Relaxed structures: LiCoOSe

Films of LiCoOSe with (11-20) faces were cut to different thicknesses. Each has the bulk's composition, and bare surfaces. Indices refer to the conventional cell of the ordered crystal (R3m). The in-plane lattice was held at the bulk's, and all atoms relaxed.

The (11-20) surface of LiCoOSe (R3m), 4.7 Å film, relaxed in PBEsol (Quantum ESPRESSO):
12
Lattice="6.049 0.0053 0 -1.6382 5.1924 0 0 0 16.148" pbc="T T F"
Se 1.683 1.268 6.388
Li 4.306 2.592 6.428
O 3.174 3.989 6.744
Co 1.798 5.156 6.907
O 4.107 1.345 8.074
Co 2.49 2.716 8.074
Se 0.477 3.728 8.074
Li 4.086 5.185 8.074
Co 1.798 5.156 9.241
O 3.174 3.989 9.404
Li 4.306 2.592 9.72
Se 1.683 1.268 9.76

The (11-20) surface of LiCoOSe (R3m), 6.3 Å film, relaxed in PBEsol (Quantum ESPRESSO):
16
Lattice="6.049 0.0053 0 -1.6382 5.1924 0 0 0 17.722" pbc="T T F"
Se 1.816 1.097 6.04
Li 4.112 2.832 6.173
O 3.032 4.02 7.12
Co 3.4 0.135 7.306
O 4.279 1.682 7.665
Co 2.474 2.333 7.878
Se 0.615 3.631 8.208
Li 3.965 5.066 8.34
Li 4.784 2.47 9.382
Se 1.434 1.035 9.514
Co 1.655 4.929 9.844
O 3.46 4.278 10.057
Co 2.581 2.732 10.416
O 3.851 1.424 10.602
Li 4.931 0.236 11.549
Se 0.997 3.694 11.682

The (11-20) surface of LiCoOSe (R3m), 9.4 Å film, relaxed in PBEsol (Quantum ESPRESSO):
24
Lattice="6.049 0.0053 0 -1.6382 5.1924 0 0 0 20.8701" pbc="T T F"
Se 1.894 1.355 6.265
Li 4.484 2.613 6.629
Co 3.657 0.026 6.813
O 3.349 3.99 6.949
Se 0.588 3.973 7.957
O 4.071 1.293 8.126
Co 2.438 2.701 8.067
Li 3.886 5.077 8.394
Se 1.353 1.374 9.584
Co 1.493 5.194 9.64
Li 4.418 2.376 9.692
O 3.088 3.818 9.733
O 3.908 1.222 11.138
Co 2.312 2.598 11.23
Li 3.599 4.972 11.178
Se 0.534 3.97 11.286
Li 4.705 2.481 12.476
O 3.252 3.889 12.744
Co 3.257 0.105 12.804
Se 1.407 1.377 12.913
O 4.168 1.394 13.921
Co 2.838 2.623 14.057
Li 5.303 0.017 14.241
Se 1.075 3.951 14.606
